Relaxed structures from a DFT study of interstitial As in Pb2ZrTiO6 (R3m)

They can include metastable forms and reference structures, such as a clean host or a free molecule. Learned potentials proposed many of the starting structures, and made any amorphous part.

A periodic cell (AsO78Pb26Ti13Zr13, charge +2, atomic moments summing to 0.7 μB), relaxed in r2SCAN:
131
Lattice="11.4679 -3.3105 4.7477 8.6009 1.6552 -9.4954 2.867 8.2762 9.4954" pbc="T T T"
O 9.969 2.35 -7.596
Ti 8.6 1.662 -6.244
O 9.979 0.765 -5.304
O 15.699 0.758 -5.3
O 7.088 0.926 -5.32
O 12.856 0.948 -5.285
O 8.595 3.302 -5.303
Pb 11.502 3.412 -4.867
Zr 11.467 0.035 -3.874
Zr 8.616 4.969 -3.893
Zr 17.163 0.031 -3.845
O 13.016 -0.83 -2.877
O 18.726 -0.847 -2.892
O 5.721 1.759 -2.905
O 17.267 1.801 -2.907
O 7.162 4.027 -2.856
O 12.909 3.957 -2.901
O 10.213 4.186 -2.889
O 15.734 -0.908 -2.796
O 11.41 1.745 -2.836
Pb 14.229 1.828 -2.594
Pb 8.551 1.641 -2.487
Pb 11.387 6.609 -2.46
Ti 5.727 3.259 -1.561
Ti 17.246 3.328 -1.554
Ti 14.317 -1.682 -1.507
Ti 11.456 3.293 -1.548
O 2.944 -0.023 -0.566
O 8.753 -0.011 -0.616
O 7.154 2.378 -0.619
O 4.298 2.487 -0.563
O 10.04 2.524 -0.552
O 12.92 2.452 -0.599
O 15.786 2.54 -0.599
O 18.665 2.51 -0.586
O 11.576 4.953 -0.557
O 10.029 7.414 -0.579
O 14.319 -0.079 -0.493
O 12.896 7.464 -0.543
Pb 8.379 5.069 -0.172
Pb 5.593 -0.067 -0.079
Pb 17.359 -0.1 -0.101
Pb 11.327 -0.01 -0.129
Pb 14.21 5.052 -0.111
Zr 14.499 1.56 0.644
Zr 8.502 1.564 0.829
Zr 2.817 1.617 0.858
Zr 17.161 6.582 0.857
Zr 11.468 6.693 0.869
Pb 10.855 3.57 1.699
O 11.558 -1.492 1.782
O 10.127 0.793 1.847
O 15.711 5.56 1.823
O 4.361 0.735 1.853
O 7.059 0.675 1.858
O 15.921 0.849 1.88
O 2.853 3.333 1.943
O 8.486 3.353 1.851
O 20.111 3.418 1.856
O 9.945 5.73 1.856
O 18.714 5.744 1.887
O 7.274 5.781 1.873
O 13.024 5.789 1.88
O 11.378 8.376 1.911
O 12.913 0.92 2.013
O 14.22 3.278 1.973
Pb 8.43 -1.771 2.283
Pb 14.219 -1.758 2.282
Pb 5.767 3.316 2.322
Pb 17.146 3.331 2.309
Pb 8.589 8.385 2.287
Pb 14.34 8.414 2.275
As 12.96 2.444 3.018
Ti 11.33 -0.115 3.249
Ti 5.714 0.012 3.243
Ti 20.063 4.971 3.241
Ti 8.557 5.03 3.257
Ti 14.376 5.123 3.27
O 9.963 -1.011 4.089
O 5.768 1.672 4.146
O 9.996 4.071 4.096
O 14.547 6.73 4.122
O 12.828 -0.951 4.167
O 17.277 1.601 4.222
O 18.657 4.045 4.166
O 4.238 4.067 4.225
O 15.779 4.112 4.173
O 7.121 4.2 4.177
O 8.655 6.615 4.208
O 20.003 6.562 4.234
O 11.267 1.416 4.353
O 12.967 4.49 4.377
Pb 8.682 1.741 4.642
Pb 11.385 -3.275 4.692
Pb 11.49 6.59 4.658
Pb 5.695 6.693 4.704
Pb 17.212 6.7 4.703
Pb 14.757 1.431 4.861
Zr 11.522 3.308 5.548
Zr 5.753 3.357 5.614
Zr 17.202 3.377 5.643
Zr 8.59 8.244 5.631
O 13.004 2.432 6.612
O 7.275 2.475 6.617
O 9.967 2.498 6.597
O 11.323 5.026 6.633
O 17.208 5.098 6.609
O 12.896 7.23 6.559
O 7.102 7.357 6.64
O 4.413 7.501 6.64
O 10.183 7.489 6.638
O 15.77 2.419 6.746
O 5.643 5.069 6.653
Pb 11.491 0.094 6.989
Pb 8.699 4.884 7.016
Pb 14.279 5.031 7
Ti 14.323 1.681 8.033
Ti 5.729 6.585 7.984
Ti 11.437 6.591 7.961
O 12.885 0.827 8.913
O 8.709 3.328 8.885
O 15.754 5.745 8.884
O 18.592 5.716 8.939
O 12.899 5.774 8.902
O 14.32 3.274 9.011
O 7.123 5.734 8.952
O 10.023 5.85 8.956
Pb 11.43 3.283 9.432
Zr 14.301 4.965 10.355
O 12.811 4.147 11.433
O 8.516 6.65 11.412

A periodic cell (AsO36Pb12Ti6Zr6, charge +2, atomic moments summing to 0.8 μB), relaxed in r2SCAN:
61
Lattice="5.7339 -6.621 -4.7477 -2.867 8.2762 -4.7477 5.7339 6.621 4.7477" pbc="T T T"
O 3.053 0.121 -7.588
O 4.202 2.566 -7.648
Ti 2.857 1.66 -6.384
O 4.251 5.903 -5.352
O 5.714 -1.649 -5.332
O 4.442 0.951 -5.302
O 3.048 3.32 -5.285
O 1.59 0.871 -5.188
O 1.312 5.729 -5.176
O 7.084 5.822 -5.161
Pb 5.626 3.152 -4.911
Zr 2.918 5.048 -4.071
Zr 5.744 -0.1 -3.936
Zr 8.543 4.974 -3.927
Pb 2.969 1.091 -3.147
O 5.818 1.748 -2.858
O 4.488 4.2 -2.872
O 3.041 6.724 -2.856
O 4.164 9.169 -2.875
O 7.292 -0.797 -2.836
O 1.428 4.129 -2.781
Pb 6.053 -3.419 -2.659
O 4.294 -0.905 -2.748
O 7.218 4.11 -2.707
O 1.465 9.003 -2.709
O 7.226 9.069 -2.723
Pb 8.38 1.619 -2.5
Pb -0.066 6.549 -2.526
Pb 5.61 6.479 -2.529
Ti -0.252 3.313 -1.588
As 2.598 3.318 -1.616
Ti 2.87 8.311 -1.554
Ti 2.924 -1.706 -1.503
Ti 8.694 -1.67 -1.503
Ti 5.748 3.285 -1.531
O 4.417 7.527 -0.574
O 4.227 12.498 -0.587
O 2.779 -0.027 -0.495
O 8.459 0.022 -0.519
O 1.334 2.542 -0.521
O 7.211 2.535 -0.536
O 9.967 2.544 -0.525
O 5.81 4.989 -0.517
O 1.581 7.416 -0.475
O 2.989 9.943 -0.533
O 4.484 2.444 -0.397
Pb 0.304 -0.097 -0.251
Pb 5.924 -0.003 -0.177
Pb 8.394 4.746 -0.239
Pb 5.66 9.848 -0.183
Pb 2.98 5.445 0.058
Zr 3.012 1.608 0.885
Zr 8.67 1.596 0.892
Zr 5.751 6.66 0.873
O 4.454 10.81 1.841
O 2.797 3.412 1.932
O 8.454 3.412 1.894
O 7.278 5.822 1.916
O 5.753 8.437 1.884
O 4.32 5.8 2.06
Pb 5.938 3.25 2.193

A periodic cell (AsO36Pb12Ti6Zr6, charge +4, atomic moments summing to 0.8 μB), relaxed in r2SCAN:
61
Lattice="5.7339 -6.621 -4.7477 -2.867 8.2762 -4.7477 5.7339 6.621 4.7477" pbc="T T T"
O 4.213 2.309 -7.626
Ti 2.907 1.731 -6.243
Pb 3.297 -1.35 -5.421
O 5.661 -1.643 -5.336
O 2.889 3.288 -5.261
O 1.348 5.671 -5.296
O 4.225 5.849 -5.323
O 4.257 0.779 -5.21
O 7.066 5.76 -5.214
Pb 0.123 3.466 -4.885
Pb 5.809 3.287 -4.843
Zr 5.773 -0.006 -3.873
Zr 8.666 4.944 -3.941
Zr 2.911 4.989 -3.908
O 7.238 -1.023 -2.906
O 1.364 4.044 -2.889
O 2.725 6.706 -2.853
O 1.494 9.076 -2.857
O 4.297 -0.98 -2.787
O 5.788 1.688 -2.762
O 7.121 3.987 -2.843
O 4.389 4.081 -2.812
O 4.266 8.95 -2.849
O 7.249 8.922 -2.798
O 8.546 6.553 -2.699
Pb 2.808 1.744 -2.576
Pb 5.84 -3.147 -2.528
Pb 8.677 1.866 -2.532
Pb 0.217 6.679 -2.518
Pb 5.99 6.668 -2.509
Pb 2.27 11.274 -2.3
Ti 5.631 3.236 -1.664
Ti 2.958 -1.638 -1.528
Ti 8.571 -1.575 -1.533
Ti 0.036 3.271 -1.5
Ti 2.948 8.191 -1.534
O 2.741 -0.004 -0.64
O 8.491 0.014 -0.573
O 1.451 2.542 -0.521
O 4.313 2.473 -0.546
O 10.06 2.452 -0.534
O 4.249 7.326 -0.526
O 1.425 7.425 -0.548
O 7.158 7.463 -0.511
O 2.796 9.86 -0.533
O 4.285 12.465 -0.507
O 7.17 2.602 -0.368
O 5.901 4.849 -0.399
Pb 0.173 -0.168 -0.184
Pb 5.829 0.058 -0.055
Pb 2.909 4.958 -0.07
Zr 8.753 1.509 0.84
Zr 2.805 1.593 0.792
Zr 5.673 6.742 0.839
As 7.003 3.996 0.864
O 8.451 3.37 1.833
O 7.231 5.59 1.775
O 2.874 3.304 1.945
O 4.228 5.693 1.925
O 4.322 10.608 1.936
O 5.801 8.313 2.006

A periodic cell (AsO36Pb12Ti6Zr6, charge +5), relaxed in HSE06:
61
Lattice="5.7339 -6.621 -4.7477 -2.867 8.2762 -4.7477 5.7339 6.621 4.7477" pbc="T T T"
O 4.262 2.3 -7.617
Ti 2.896 1.77 -6.251
O 4.352 0.82 -5.32
O 7.121 5.672 -5.31
O 1.433 5.802 -5.268
O 5.777 -1.748 -5.181
O 3.023 3.328 -5.246
O 4.296 6.053 -5.071
Pb 5.643 3.443 -4.78
As 4.064 7.626 -4.253
Zr 5.79 0.017 -4.066
Zr 2.739 4.878 -3.92
Zr 8.538 4.996 -3.945
O 3.092 6.812 -3
O 4.3 8.917 -3.034
O 0.149 1.803 -2.871
O 7.129 3.984 -2.86
O 7.244 -0.925 -2.807
O 1.586 -0.743 -2.812
O 4.421 4.113 -2.795
O 8.594 6.648 -2.795
O 7.268 9.071 -2.8
O 4.407 -0.817 -2.712
O 5.808 1.627 -2.709
Pb -0.288 6.637 -2.66
O 1.554 9.195 -2.7
Pb 2.506 1.677 -2.59
O 1.441 4.184 -2.639
Pb 5.576 -3.012 -2.53
Pb 8.384 1.839 -2.502
Pb 6.047 6.688 -2.281
Ti 8.669 -1.669 -1.761
Ti 2.759 -1.708 -1.479
Ti -0.106 3.336 -1.542
Ti 5.724 3.463 -1.514
Ti 2.818 8.308 -1.487
Pb 5.142 0.402 -0.988
O 4.442 7.569 -0.553
O 3.085 9.931 -0.583
O 3.038 0.043 -0.522
O 4.451 2.448 -0.459
O 10.118 2.35 -0.543
O 1.495 2.506 -0.518
O 7.257 2.564 -0.544
O 5.858 5.01 -0.495
O 1.592 7.402 -0.526
O 7.294 7.443 -0.484
Pb 2.587 4.748 -0.388
O 4.354 12.544 -0.398
O 8.419 -0.107 -0.317
Pb 8.471 5.21 -0.078
Pb 5.526 9.819 -0.145
Pb 11.381 0.067 -0.036
Zr 8.681 1.865 0.83
Zr 2.822 1.631 0.911
Zr 5.63 6.638 0.92
O 2.907 3.405 1.935
O 4.397 10.708 1.933
O 8.647 3.47 1.981
O 4.254 5.859 2.128
Pb 5.522 3.133 2.178

A periodic cell (AsO36Pb12Ti6Zr6, charge +4, net moment 1 μB), relaxed in HSE06:
61
Lattice="5.7339 -6.621 -4.7477 -2.867 8.2762 -4.7477 5.7339 6.621 4.7477" pbc="T T T"
O 4.272 2.331 -7.586
Ti 2.888 1.786 -6.254
O 4.354 0.795 -5.347
O 7.167 5.676 -5.332
O 1.467 5.85 -5.285
O 5.795 -1.74 -5.202
O 3.006 3.308 -5.21
O 4.364 5.982 -5.043
Pb 2.783 -1.404 -4.801
Pb 5.636 3.456 -4.757
As 4.091 7.608 -4.226
Zr 5.791 0.044 -4.06
Zr 2.742 4.894 -3.924
Zr 8.563 4.99 -3.938
O 4.357 8.903 -2.957
O 0.152 1.795 -2.867
O 3.143 6.755 -2.92
O 4.349 -0.86 -2.841
O 7.213 -0.902 -2.758
O 5.824 1.716 -2.836
O 4.416 4.118 -2.786
O 7.136 4.057 -2.833
O 8.606 6.678 -2.835
O 7.299 9.099 -2.791
O 1.452 4.165 -2.653
O 1.572 9.17 -2.743
Pb 5.576 -2.983 -2.555
Pb 2.488 1.696 -2.587
Pb -0.272 6.694 -2.648
Pb 8.358 1.853 -2.498
Pb 6.069 6.634 -2.281
Ti 8.67 -1.678 -1.733
Ti 2.744 -1.696 -1.481
Ti -0.1 3.347 -1.53
Ti 5.692 3.457 -1.503
Ti 2.833 8.287 -1.496
Pb 5.112 0.411 -1
O 1.59 7.362 -0.573
O 3.057 9.914 -0.574
O 2.909 0.021 -0.506
O 10.102 2.377 -0.541
O 1.478 2.512 -0.512
O 7.215 2.501 -0.549
O 5.844 5.017 -0.501
O 7.298 7.442 -0.484
O 4.433 7.568 -0.517
O 4.381 2.567 -0.446
Pb 2.614 4.763 -0.412
O 4.358 12.488 -0.432
O 8.502 -0.141 -0.282
Pb 5.513 9.801 -0.156
Pb 11.387 0.065 -0.033
Zr 8.674 1.846 0.84
Zr 2.825 1.644 0.904
Zr 5.625 6.625 0.924
O 7.303 5.852 1.93
O 4.406 10.702 1.925
O 2.873 3.41 1.952
O 8.627 3.448 1.981
O 4.237 5.843 2.108
Pb 5.527 3.13 2.183

A periodic cell (AsO36Pb12Ti6Zr6, charge +3), relaxed in HSE06:
61
Lattice="5.7339 -6.621 -4.7477 -2.867 8.2762 -4.7477 5.7339 6.621 4.7477" pbc="T T T"
O 4.233 2.391 -7.564
Ti 2.857 1.81 -6.263
O 4.404 5.619 -5.376
O 5.871 -1.616 -5.325
O 4.297 0.797 -5.324
O 7.177 5.777 -5.328
O 1.495 5.903 -5.277
O 2.906 3.272 -5.184
O -1.371 5.968 -5.137
Pb 2.753 -1.404 -4.791
Pb 5.557 3.488 -4.842
Pb 8.45 8.168 -4.809
Zr 5.719 0.033 -4.023
Zr 8.582 4.908 -3.986
As 4.395 7.65 -4.034
Zr 2.785 5.042 -3.88
O 0.141 1.803 -2.862
O 7.093 4.123 -2.853
O 8.545 6.678 -2.872
O 4.334 9.044 -2.948
O 7.211 -0.895 -2.792
O 4.339 -0.834 -2.772
O 1.483 4.1 -2.754
O 4.404 4.119 -2.811
O 7.252 9.106 -2.81
O 5.82 1.669 -2.682
O 1.534 9.191 -2.729
Pb 8.321 1.64 -2.556
Pb 2.54 1.795 -2.639
Pb -0.284 6.568 -2.633
Pb 5.68 -3.028 -2.453
O 2.75 6.646 -2.539
Pb 6.167 6.405 -2.289
Ti 8.659 -1.783 -1.762
Ti -0.061 3.348 -1.579
Ti 2.73 -1.655 -1.505
Ti 5.713 3.333 -1.5
Ti 2.74 8.216 -1.458
Pb 5.189 0.242 -0.847
O 1.521 2.58 -0.551
O 3.086 9.987 -0.604
O 2.963 0.055 -0.528
O 10.151 2.5 -0.528
O 7.249 2.583 -0.533
Pb 2.632 4.837 -0.456
O 5.817 5.003 -0.509
O 7.249 7.408 -0.516
O 4.374 7.611 -0.469
O 8.533 -0.02 -0.373
O 4.439 2.483 -0.443
O 1.534 7.618 -0.286
Pb 5.551 9.756 -0.224
Zr 8.751 1.931 0.818
Zr 2.78 1.618 0.86
Zr 5.604 6.635 0.914
O 3.012 3.425 1.821
O 7.294 5.851 1.927
O 4.447 10.784 1.903
O 8.608 3.476 2.012
Pb 5.562 3.029 2.097
O 4.216 5.91 2.095

A periodic cell (AsO36Pb12Ti6Zr6, charge +2, net moment 1 μB), relaxed in HSE06:
61
Lattice="5.7339 -6.621 -4.7477 -2.867 8.2762 -4.7477 5.7339 6.621 4.7477" pbc="T T T"
O 4.233 2.459 -7.531
Ti 2.86 1.811 -6.239
O 5.869 -1.596 -5.357
O 4.398 5.607 -5.403
O 4.326 0.827 -5.336
O 7.17 5.815 -5.277
O 1.505 5.919 -5.296
O 2.923 3.283 -5.165
Pb 2.767 -1.419 -4.769
Pb 5.56 3.46 -4.835
Pb 8.456 8.147 -4.81
Zr 5.722 0.042 -4.012
Zr 8.592 4.901 -3.984
As 4.4 7.609 -4.013
Zr 2.803 5.069 -3.892
O 4.293 -0.87 -2.857
O 8.662 6.692 -2.887
O 4.325 9.054 -2.921
O 7.184 -0.909 -2.797
O 0.145 1.799 -2.843
O 1.524 4.088 -2.757
O 7.164 4.066 -2.831
O 4.45 4.19 -2.822
O 7.248 9.074 -2.804
O 1.539 9.18 -2.758
O 5.798 1.717 -2.75
Pb 2.529 1.795 -2.659
Pb -0.301 6.582 -2.629
Pb 5.695 -3.028 -2.473
Pb 8.297 1.684 -2.539
O 2.733 6.628 -2.502
Pb 6.186 6.382 -2.297
Ti 8.664 -1.775 -1.746
Ti -0.059 3.347 -1.574
Ti 2.72 -1.652 -1.512
Ti 5.695 3.341 -1.483
Ti 2.741 8.22 -1.473
Pb 5.185 0.236 -0.83
O 3.082 9.989 -0.611
O 2.868 0.029 -0.503
O 4.381 2.534 -0.468
O 7.203 2.547 -0.522
O 10.124 2.532 -0.527
O 1.491 2.597 -0.532
Pb 2.64 4.848 -0.477
O 4.388 7.608 -0.473
O 8.525 -0.011 -0.401
O 5.789 4.958 -0.427
O 7.298 7.444 -0.445
O 4.362 12.537 -0.431
O 1.542 7.629 -0.291
Pb 5.547 9.749 -0.236
Zr 2.768 1.627 0.849
Zr 8.737 1.889 0.823
Zr 5.601 6.625 0.91
O 3.031 3.425 1.843
O 7.279 5.838 1.933
O 4.474 10.776 1.876
O 8.586 3.452 1.995
Pb 5.587 3.016 2.064
O 4.213 5.911 2.098

A periodic cell (AsO36Pb12Ti6Zr6, charge +1), relaxed in HSE06:
61
Lattice="5.7339 -6.621 -4.7477 -2.867 8.2762 -4.7477 5.7339 6.621 4.7477" pbc="T T T"
O 3.036 0.1 -7.658
O 4.228 2.559 -7.488
Ti 2.869 1.803 -6.215
O 5.866 -1.573 -5.383
O 4.397 5.572 -5.436
O 4.354 0.859 -5.34
O 1.508 5.928 -5.305
O 7.15 5.873 -5.194
O 1.601 0.868 -5.123
O 2.939 3.282 -5.128
Pb 5.55 3.423 -4.87
Pb 8.485 8.118 -4.835
Zr 5.711 0.036 -3.995
Zr 8.602 4.904 -3.985
As 4.381 7.561 -3.981
Zr 2.845 5.129 -3.909
O 4.255 -0.901 -2.919
O -1.219 4.169 -2.901
O 4.299 9.062 -2.901
O 7.158 -0.942 -2.801
O 5.763 1.747 -2.787
O 0.151 1.812 -2.832
O 7.253 3.981 -2.822
O 1.586 4.085 -2.751
O 4.512 4.259 -2.826
O 7.241 9.046 -2.795
O 1.542 9.155 -2.779
Pb 2.532 1.819 -2.728
Pb -0.282 6.574 -2.632
Pb 5.717 -3.047 -2.494
Pb 8.272 1.72 -2.541
Pb 6.187 6.359 -2.352
O 2.707 6.6 -2.423
Ti 8.675 -1.763 -1.732
Ti -0.053 3.336 -1.565
Ti 2.717 -1.644 -1.527
Ti 5.676 3.342 -1.481
Ti 2.733 8.235 -1.47
Pb 5.205 0.196 -0.78
O 3.07 9.999 -0.616
O 2.787 -0.002 -0.46
O 7.157 2.529 -0.502
O 1.454 2.617 -0.499
O 4.333 2.57 -0.499
O 10.09 2.563 -0.534
Pb 2.643 4.873 -0.517
O 4.396 7.612 -0.463
O 4.352 12.501 -0.485
O 8.471 -0.007 -0.426
O 5.761 4.92 -0.341
O 1.541 7.661 -0.266
Pb 5.537 9.756 -0.255
Pb 8.468 5.149 -0.028
Zr 2.757 1.641 0.841
Zr 8.729 1.831 0.825
Zr 5.599 6.617 0.901
O 3.076 3.425 1.875
O 7.273 5.831 1.938
Pb 5.631 3.005 1.995
O 8.56 3.428 1.964
O 4.219 5.92 2.122

A periodic cell (AsO36Pb12Ti6Zr6, net moment 1 μB), relaxed in HSE06:
61
Lattice="5.7339 -6.621 -4.7477 -2.867 8.2762 -4.7477 5.7339 6.621 4.7477" pbc="T T T"
O 4.171 2.323 -7.618
Ti 2.86 1.61 -6.295
O 2.699 3.398 -5.373
O 5.607 -1.624 -5.298
O 7.125 5.868 -5.288
O 1.494 5.99 -5.324
O 4.117 0.907 -5.171
O 4.332 5.809 -5.23
Pb 3.061 -1.588 -5.073
Pb 0.083 3.259 -4.879
Pb 5.763 3.276 -4.836
As -1.329 6.928 -4.453
Zr 2.895 4.993 -3.927
Zr 8.487 4.978 -3.88
Zr 5.799 0.02 -3.834
O 7.169 9.058 -2.99
O 4.218 -0.856 -2.949
O 6.975 4.019 -2.91
O 1.228 4.211 -2.875
O 1.447 9.078 -2.912
O 3.056 -3.223 -2.849
O 7.216 -0.902 -2.809
O 4.281 4.082 -2.846
O 2.75 6.708 -2.776
O 5.551 1.712 -2.739
O 4.186 9.161 -2.69
Pb 3.061 1.685 -2.629
Pb 5.56 -3.409 -2.517
Pb 8.601 1.908 -2.533
O 8.177 6.519 -2.397
Pb 5.823 6.727 -2.45
Pb 0.396 6.543 -2.328
Ti 2.945 -1.609 -1.714
Ti 8.482 -1.636 -1.488
Ti 0.027 3.343 -1.55
Ti 5.673 3.409 -1.464
Ti 2.914 8.355 -1.464
O 3.327 0.394 -0.809
O 4.356 12.052 -0.757
O 8.583 0.035 -0.575
O 9.952 2.543 -0.571
O 5.727 5.12 -0.623
O 1.305 2.541 -0.514
O 7.094 2.596 -0.528
O 1.355 7.567 -0.45
O 6.973 7.73 -0.478
O 2.6 9.951 -0.533
Pb 10.948 0.333 -0.423
O 4.275 2.815 -0.404
O 4.167 7.556 -0.427
Pb 5.514 -0.005 -0.133
Pb 3.012 4.953 -0.009
Zr 2.769 1.643 0.823
Zr 8.421 1.733 0.87
Zr 5.786 6.653 0.883
O 2.866 3.368 1.935
O 4.252 5.699 1.865
O 4.161 10.672 1.949
O 7.255 5.815 1.953
O 5.608 8.4 1.955
Pb 5.431 3.293 2.245

A periodic cell (AsO36Pb12Ti6Zr6, charge -1), relaxed in HSE06:
61
Lattice="5.7339 -6.621 -4.7477 -2.867 8.2762 -4.7477 5.7339 6.621 4.7477" pbc="T T T"
O 1.697 2.582 -7.584
O 4.38 2.388 -7.485
Ti 2.846 1.604 -6.243
O 4.254 0.671 -5.394
O 5.737 -1.676 -5.256
O 1.36 5.57 -5.255
O 7.189 5.649 -5.328
O 3.017 3.228 -5.213
O 4.34 5.815 -5.249
Pb 5.532 3.231 -4.983
Pb 2.483 7.919 -4.753
Zr 5.787 -0.053 -3.87
Zr 8.492 4.936 -3.883
Zr 2.813 4.921 -3.827
O 5.298 1.814 -3.2
O 4.446 4.213 -2.909
O 8.636 6.742 -2.942
O 1.621 9.144 -2.874
O 3.132 -3.226 -2.83
O 4.314 -0.852 -2.756
Pb 9.004 1.755 -2.808
O 7.294 -0.662 -2.662
O 1.431 4.008 -2.742
O 7.144 4.082 -2.699
O 2.959 6.615 -2.651
O 4.391 9.016 -2.697
Pb 3.034 1.55 -2.513
Pb -0.231 6.561 -2.459
Pb 5.501 6.691 -2.493
Pb 5.581 -3.395 -2.44
Ti 5.622 3.467 -1.596
Ti 2.784 -1.733 -1.542
Ti 8.599 -1.645 -1.412
Ti 0.095 3.278 -1.446
Ti 2.855 8.256 -1.45
As 6.934 1.515 -1.102
O 9.986 2.537 -0.61
O 4.134 2.631 -0.636
O 5.502 5.097 -0.565
O 7.196 7.463 -0.558
O 4.335 12.372 -0.575
O 2.916 -0.06 -0.538
O 1.434 7.532 -0.507
O 4.301 7.509 -0.461
O 2.946 9.91 -0.508
O 1.308 2.441 -0.393
O 8.997 -0.268 -0.246
Pb 8.686 4.805 -0.086
Pb 5.658 10.007 -0.075
O 7.013 2.989 0.026
Pb 3.037 4.973 -0.007
Zr 8.619 1.593 0.899
Zr 2.834 1.67 0.872
Zr 5.826 6.604 0.876
O 4.432 10.792 1.844
O 2.938 3.429 1.874
O 7.31 5.638 1.863
O 4.289 5.793 1.938
O 5.779 8.353 1.94
Pb 5.587 3.18 2.253
Pb 5.656 6.57 4.672

A periodic cell (AsO36Pb12Ti6Zr6, charge -2, net moment 1 μB), relaxed in HSE06:
61
Lattice="5.7339 -6.621 -4.7477 -2.867 8.2762 -4.7477 5.7339 6.621 4.7477" pbc="T T T"
O 4.348 2.381 -7.452
Pb 2.651 4.848 -7.194
Ti 2.928 1.643 -6.079
O 1.47 5.535 -5.372
O 5.778 -1.685 -5.248
O 2.94 3.282 -5.203
O 4.341 5.957 -5.165
O 1.618 0.784 -5.098
O 4.318 0.837 -5.116
O 7.18 5.954 -5.049
Pb 5.846 3.157 -4.858
Pb 0.243 3.465 -4.747
Pb 8.396 8.115 -4.712
Zr 5.806 -0.084 -3.897
Zr 8.636 4.876 -3.835
Zr 2.98 5.205 -3.761
O 1.982 7.022 -3.489
O 5.996 1.711 -2.856
O 4.46 3.934 -2.851
O 4.129 8.979 -2.938
O 1.553 9.4 -2.896
O 1.828 -1.012 -2.795
O 7.494 -0.716 -2.846
O 1.531 4.059 -2.832
O 8.669 6.697 -2.757
O 4.522 -0.961 -2.659
O 7.17 4.143 -2.692
O 7.263 9.046 -2.746
O 0.261 1.651 -2.597
Pb 2.896 2.028 -2.528
Pb -0.235 6.546 -2.49
Pb 8.496 1.53 -2.426
Pb 2.733 11.388 -2.425
Pb 5.954 6.595 -2.291
O 3.619 6.258 -2.073
Ti 2.587 8.049 -2.009
Ti 5.781 3.373 -1.496
Ti 2.914 -1.664 -1.387
Ti 8.651 -1.718 -1.43
Ti -0.004 3.253 -1.411
O 1.245 7.502 -0.784
O 4.398 2.475 -0.558
O 8.787 0.056 -0.523
O 1.527 2.579 -0.475
O 7.244 2.564 -0.453
O 2.611 10.106 -0.521
O 3.004 -0.048 -0.448
Pb 5.506 0.165 -0.45
O 10.147 2.521 -0.413
O 5.831 4.945 -0.439
O 4.442 12.395 -0.418
As 4.169 7.775 -0.215
Pb 8.638 4.718 -0.017
Pb 3.125 5.07 -0.008
Zr 8.522 1.544 0.921
Zr 2.748 1.689 0.893
Zr 5.994 6.532 1.184
O 8.775 3.316 1.904
O 4.477 10.636 1.941
O 2.964 3.387 2.114
O 4.527 5.615 2.159

A periodic cell (AsO36Pb12Ti6Zr6, charge -3), relaxed in HSE06:
61
Lattice="5.7339 -6.621 -4.7477 -2.867 8.2762 -4.7477 5.7339 6.621 4.7477" pbc="T T T"
O 2.943 0.107 -7.441
O 4.41 2.376 -7.447
Ti 2.925 1.638 -6.076
O 1.483 5.562 -5.43
O 5.792 -1.667 -5.272
O 3.013 3.324 -5.252
O 4.357 5.967 -5.169
O 4.344 0.872 -5.107
O -1.286 5.814 -5.14
O 1.635 0.873 -5.02
O 7.18 6.014 -4.996
Pb 5.797 3.132 -4.894
Pb 0.097 3.449 -4.752
Pb 8.384 8.136 -4.724
Zr 5.828 -0.098 -3.894
Zr 8.587 4.926 -3.812
Zr 2.938 5.137 -3.848
O 1.946 6.977 -3.522
O 6.018 1.691 -2.855
O 4.481 3.875 -2.897
O 1.521 3.991 -2.853
O 4.182 8.873 -2.936
O 1.624 9.359 -2.938
O 1.815 -1.014 -2.812
O 7.506 -0.736 -2.836
O 4.507 -0.948 -2.7
O 7.292 9.088 -2.745
O 7.21 4.1 -2.647
Pb 5.496 -3.475 -2.493
O 0.29 1.603 -2.455
Pb 2.882 1.986 -2.529
Pb -0.25 6.553 -2.492
Pb 8.515 1.613 -2.448
Pb 2.711 11.398 -2.426
O 3.572 6.13 -2.184
Pb 5.809 6.66 -2.218
Ti 2.616 7.957 -2.046
Ti 5.766 3.364 -1.521
Ti 2.909 -1.658 -1.403
Ti 8.647 -1.692 -1.424
Ti 0.018 3.254 -1.398
O 1.276 7.487 -0.806
O 4.393 2.462 -0.572
O 3.013 -0.024 -0.481
O 8.815 0.071 -0.52
Pb 5.494 0.154 -0.454
O 2.599 10.196 -0.514
O 1.524 2.61 -0.408
O 7.205 2.556 -0.388
O 10.139 2.561 -0.388
O 5.826 4.929 -0.45
As 4.161 7.812 -0.153
Pb 3.192 5.137 -0.054
Pb 8.595 4.704 -0.016
Zr 8.509 1.544 0.907
Zr 2.787 1.709 0.899
Zr 5.966 6.568 1.195
O 8.749 3.313 1.908
O 4.471 10.624 1.93
O 3.04 3.354 2.172
O 4.548 5.606 2.185
